Relaxed structures: VHf2NbO8

In VHf2NbO8, every Hf atom was replaced by Ti, Zr or Ir. Each began in the structure of VHf2NbO8, and the atoms and the lattice relaxed within its symmetry.

VHf2NbO8 (Cmm2), spin-polarized, relaxed in r2SCAN (VASP):
{"group": "Cmm2", "cell": {"a": 6.69, "b": 6.728, "c": 6.269}, "sites": [["Hf", "2a", 0, 0, 0.0015], ["Hf", "2b", 0, 0.5, 0.2494], ["Nb", "2b", 0, 0.5, 0.7401], ["O", "4d", 0.1947, 0, 0.2544], ["O", "4d", 0.203, 0, 0.7471], ["O", "4e", 0, 0.3024, 0.5108], ["O", "4e", 0, 0.3078, 0.9918], ["V", "2a", 0, 0, 0.5008]]}

VTi2NbO8 (Cmm2), spin-polarized, relaxed in r2SCAN (VASP):
{"group": "Cmm2", "cell": {"a": 6.525, "b": 6.565, "c": 6.008}, "sites": [["Nb", "2b", 0, 0.5, 0.7418], ["O", "4d", 0.1954, 0, 0.7556], ["O", "4d", 0.1991, 0, 0.2464], ["O", "4e", 0, 0.3028, 0.4988], ["O", "4e", 0, 0.3042, 0.002], ["Ti", "2a", 0, 0, 0.0114], ["Ti", "2b", 0, 0.5, 0.2432], ["V", "2a", 0, 0, 0.4979]]}

VZr2NbO8 (Cmm2), spin-polarized, relaxed in PBEsol (VASP):
{"group": "Cmm2", "cell": {"a": 6.701, "b": 6.748, "c": 6.253}, "sites": [["Nb", "2b", 0, 0.5, 0.7375], ["O", "4d", 0.1922, 0, 0.2619], ["O", "4d", 0.2003, 0, 0.7388], ["O", "4e", 0, 0.3, 0.5153], ["O", "4e", 0, 0.3086, 0.99], ["V", "2a", 0, 0, 0.5017], ["Zr", "2a", 0, 0, 0.999], ["Zr", "2b", 0, 0.5, 0.25]]}

VIr2NbO8 (Cmm2), relaxed in PBEsol (VASP):
{"group": "Cmm2", "cell": {"a": 6.611, "b": 6.686, "c": 5.786}, "sites": [["Ir", "2a", 0, 0, 0.0093], ["Ir", "2b", 0, 0.5, 0.2624], ["Nb", "2b", 0, 0.5, 0.7352], ["O", "4d", 0.1897, 0, 0.7368], ["O", "4d", 0.2065, 0, 0.2687], ["O", "4e", 0, 0.2832, 0.5082], ["O", "4e", 0, 0.3031, 0.9964], ["V", "2a", 0, 0, 0.4728]]}

VTi2NbO8 (Cmm2), held on the lattice of VHf2NbO8, spin-polarized, relaxed in r2SCAN (VASP):
{"group": "Cmm2", "cell": {"a": 6.689, "b": 6.729, "c": 6.269}, "sites": [["Nb", "2b", 0, 0.5, 0.7227], ["O", "4d", 0.1959, 0, 0.2441], ["O", "4d", 0.1974, 0, 0.7607], ["O", "4e", 0, 0.3023, 0.5071], ["O", "4e", 0, 0.307, 0.0067], ["Ti", "2a", 0, 0, 0.0177], ["Ti", "2b", 0, 0.5, 0.2185], ["V", "2a", 0, 0, 0.5039]]}

VTi2NbO8 (Cmm2), held on the lattice of VHf2NbO8, spin-polarized, relaxed in PBEsol (VASP):
{"group": "Cmm2", "cell": {"a": 6.676, "b": 6.718, "c": 6.21}, "sites": [["Nb", "2b", 0, 0.5, 0.7241], ["O", "4d", 0.1947, 0, 0.2485], ["O", "4d", 0.1952, 0, 0.7568], ["O", "4e", 0, 0.3006, 0.5085], ["O", "4e", 0, 0.307, 0.0068], ["Ti", "2a", 0, 0, 0.0142], ["Ti", "2b", 0, 0.5, 0.2208], ["V", "2a", 0, 0, 0.4998]]}
